Relaxed structures: Nb2N

The amount of Ta in Nb2N was varied, by putting it in place of one Nb atom in cells of 27 and 9 atoms. In each cell the atoms and the lattice relaxed.

Ta substituting for Nb in Nb2N (P-31m), 5.56% Ta, relaxed in PBEsol (VASP):
27
Lattice="5.264 -0.0023 -4.939 2.6331 -4.5606 4.938 -2.63 -4.56 -4.939" pbc="T T T"
Nb 4.39 -7.603 -6.169
Nb 1.756 -6.083 -6.172
Nb -0.875 -4.563 -6.169
Nb 4.39 -4.562 -6.172
Ta 1.755 -3.04 -6.165
Nb 4.389 -1.524 -6.169
N 2.632 -4.559 -4.945
Nb 3.509 -6.077 -3.716
Nb 0.877 -4.561 -3.712
Nb 3.512 -3.04 -3.712
N 2.641 -7.597 -2.465
N 0.002 -6.081 -2.471
N 5.259 -6.086 -2.465
N 0.004 -3.04 -2.472
N 5.265 -3.042 -2.471
N 2.631 -1.524 -2.472
Nb 1.756 -6.078 -1.228
Nb 4.386 -4.56 -1.228
Nb 1.755 -3.041 -1.228
N 2.631 -4.557 0.004
N 0 0 0
Nb 0.877 -7.603 1.231
Nb 3.513 -6.085 1.221
Nb 0.878 -4.565 1.233
Nb 6.146 -4.561 1.231
Nb 3.514 -3.042 1.233
Nb 0.879 -1.523 1.227

Ta substituting for Nb in Nb2N (P-31m), 16.7% Ta, relaxed in PBEsol (VASP):
9
Lattice="-0.0008 0.0015 4.9452 5.2563 -0.0054 -0.0009 2.6235 4.5548 0.0009" pbc="T T T"
Nb 0.879 1.518 1.235
Nb 3.503 3.032 1.215
Nb 6.125 4.547 1.235
N 2.636 1.522 2.475
N 5.243 3.027 2.475
Nb 1.753 0 3.713
Ta 4.377 1.518 3.72
Nb 7.003 3.031 3.713
N 5.251 0.003 4.944
